Relaxed structures: Ce2Fe2O3S2

Films of Ce2Fe2O3S2 with (100) faces were cut to different thicknesses. Each has the bulk's composition, and bare surfaces. The in-plane lattice was held at the bulk's, and all atoms relaxed.

Ce2Fe2O3S2 (I4/mmm), spin-polarized, relaxed in PBEsol:
{"group": "I4/mmm", "cell": {"a": 3.892, "c": 16.208}, "sites": [["Ce", "4e", 0, 0, 0.1722], ["Fe", "4c", 0, 0.5, 0], ["O", "2a", 0, 0, 0], ["O", "4d", 0, 0.5, 0.25], ["S", "4e", 0, 0, 0.404]]}

Ce2Fe2O3S2 (I4/mmm), spin-polarized, relaxed in r2SCAN (doubtful):
{"group": "I4/mmm", "cell": {"a": 3.976, "c": 17.404}, "sites": [["Ce", "4e", 0, 0, 0.1789], ["Fe", "4c", 0, 0.5, 0], ["O", "2a", 0, 0, 0], ["O", "4d", 0, 0.5, 0.25], ["S", "4e", 0, 0, 0.4038]]}

The (100) surface of Ce2Fe2O3S2 (I4/mmm), 5.8 Å film, spin-polarized, relaxed in PBEsol:
27
Lattice="16.2119 0 0 0 3.8925 0 0 0 16.8988" pbc="T T F"
O 8.106 1.946 6.239
O 4.433 0 6.401
O 11.779 0 6.401
Fe 0 0 6.533
Fe 8.106 0 6.644
Ce 5.436 1.946 6.622
Ce 10.776 1.946 6.622
S 1.505 1.946 6.655
S 14.707 1.946 6.655
O 0 0 8.449
Ce 2.804 0 8.449
S 6.615 0 8.449
S 9.596 0 8.449
Ce 13.408 0 8.449
Fe 0 1.946 8.449
O 4.13 1.946 8.449
Fe 8.106 1.946 8.449
O 12.082 1.946 8.449
S 1.505 1.946 10.244
S 14.707 1.946 10.244
Fe 8.106 0 10.254
Ce 5.436 1.946 10.277
Ce 10.776 1.946 10.277
Fe 0 0 10.365
O 4.433 0 10.498
O 11.779 0 10.498
O 8.106 1.946 10.66

The (100) surface of Ce2Fe2O3S2 (I4/mmm), 7.8 Å film, spin-polarized, relaxed in PBEsol:
36
Lattice="16.2119 0 0 0 3.8925 0 0 0 18.8482" pbc="T T F"
Fe 0 0 6.417
O 4.522 0 6.515
O 11.69 0 6.515
S 1.502 1.946 6.472
O 8.106 1.946 6.452
S 14.71 1.946 6.472
Ce 5.589 1.946 6.819
Ce 10.623 1.946 6.819
Fe 8.106 0 6.946
Ce 2.876 0 8.209
Ce 13.335 0 8.209
Fe 0 1.946 8.239
O 0 0 8.337
O 4.116 1.946 8.455
Fe 8.106 1.946 8.547
O 12.096 1.946 8.455
S 6.587 0 8.77
S 9.625 0 8.77
S 1.519 1.946 10.078
S 14.693 1.946 10.078
Fe 0 0 10.302
O 3.99 0 10.393
O 12.222 0 10.393
O 8.106 1.946 10.511
Fe 8.106 0 10.609
Ce 5.23 1.946 10.639
Ce 10.982 1.946 10.639
Fe 0 1.946 11.902
Ce 2.517 0 12.029
Ce 13.695 0 12.029
O 3.584 1.946 12.333
O 12.628 1.946 12.333
O 0 0 12.396
S 6.604 0 12.376
S 9.608 0 12.376
Fe 8.106 1.946 12.431
